La2AuZnSiGe (P3m1)

La2AuZnSiGe was derived from La2AuZnSi2 (P-6m2) by making a 2 + 2 superlattice of Si and Ge (0001) planes. The last r2SCAN run on this cell left a force of 0.12 eV/Å, so it isn't at rest in the electronic state that this run found.

Method
We optimised the atoms and lattice with plane-wave r2SCAN in VASP, keeping the symmetry. For comparison we relaxed it with PBEsol (VASP), the machine-learned potential PET-MAD-S 1.6 and SOGGA (VASP).

Computing times, on virtual CPUs of a shared Intel Xeon server
Method | k-points | One run
r2SCAN (VASP) | 9×9×2 | 25 min on 16 CPUs
PBEsol (VASP) | 9×9×2 | 3.5 min on 4 CPUs
SOGGA (VASP) | 9×9×2 | 3.8 min on 4 CPUs
PET-MAD-S 1.6 | n/a | under 1 s on 1 CPU
One run is the wall time to compute the 12-atom cell from scratch, at fixed geometry with those k-points, plus any analysis of its bands, orbitals and charges, which differs between methods.

SOGGA is a GGA for solids, which keeps the gradient expansion to second order. The density of states is a broadened average over interpolated bands, and can be 20% or more from the value at the Fermi level itself.

Structure
The crystal is trigonal (P3m1). Its primitive cell in extended XYZ format, in Å:
12
Lattice="4.3147 0 0 -2.1574 3.7367 0 0 0 17.4669" pbc="T T T"
Ge 0 2.491 4.378
Ge 2.157 1.246 8.605
Si 0 2.491 13.096
Si 2.157 1.246 0.008
Zn 2.157 1.246 4.338
Zn 2.157 1.246 13.127
La 0 0 2.124
La 0 0 10.893
La 0 0 6.601
La 0 0 15.325
Au 0 2.491 17.46
Au 0 2.491 8.847

Properties
Property | r2SCAN | PBEsol | PET-MAD-S 1.6 | SOGGA
Formation energy (eV/atom) | −0.846 | −0.767 | −0.855 | −0.770
Volume per atom (Å³) | 23.47 | 22.63 | 23.35 | 22.33
Bulk modulus (GPa) | n/a | n/a | 73 | n/a
Density of states within 0.4 eV of E_F (states/eV per atom) | 0.60 | 0.65 | n/a | 0.65

It has no band gap in r2SCAN.

Stability
At 0 K, PET-MAD-S 1.6 finds no imaginary vibration in a supercell of 48 atoms.